Monoclinic CoInSi from first principles

CoInSi was modelled from CoAlSi (P21/m) by replacing Al by In.

How was it computed?
The DFT code relaxed the cell in PBEsol, with the DFT code's soft PAW datasets, plane waves to 420 eV, Gaussian smearing of 0.1 eV. A copy was also relaxed with the hybrid HSE06, the machine-learned potential MACE-MPA-0 and r2SCAN.

Computing times, on virtual CPUs of a shared AMD EPYC server
Method | k-points | One run
PBEsol | 9×10×9 | 61 s on 1 CPU
r2SCAN | 9×10×9 | 61 s on 1 CPU
HSE06 | 7×8×7 | 70 s on 4 CPUs
MACE-MPA-0 | n/a | under 1 s on 1 CPU
One run is the wall time to compute the 6-atom cell from scratch, at fixed geometry with those k-points, plus any analysis of its bands, orbitals and charges, which differs between methods.

The properties listed below are for a state with no moment on Co. HSE06 tends to make a metal's bands too wide and its moments too large, so a GGA is often nearer to measurement. The density of states is a broadened average over interpolated bands, and can be 20% or more from the value at the Fermi level itself.

Where are the atoms?
The crystal is monoclinic (P21/m). Its primitive cell in extended XYZ format, in Å:
6
Lattice="4.6069 0 -0.0001 0 3.9514 0 -1.5816 0 5.0174" pbc="T T T"
In -0.535 2.964 4.613
In 3.56 0.988 0.405
Si 2.231 2.964 2.187
Si 0.794 0.988 2.831
Co -0.04 2.964 2.029
Co 3.066 0.988 2.988

What does the calculation predict?
Property | PBEsol | HSE06 | MACE-MPA-0 | r2SCAN
Formation energy (eV/atom) | −0.270 | −0.021 | −0.219 | −0.134
Volume per atom (Å³) | 15.22 | 15.23 | 15.61 | 15.36
Bulk modulus (GPa) | 129 | n/a | 101 | 129
Density of states at E_F (states/eV per atom) | 0.53 | 0.40 | n/a | 0.51
Shear modulus (GPa) | 60 | n/a | 48 | 61
Debye temperature from elasticity (K) | 383 | n/a | 343 | 387
Highest phonon at Γ (cm⁻¹) | 408 | 411 | 329 | 402

It has no band gap in PBEsol. It has none in HSE06 either.

What is known of its stability?
At 0 K, PBEsol finds no imaginary vibration at the zone centre.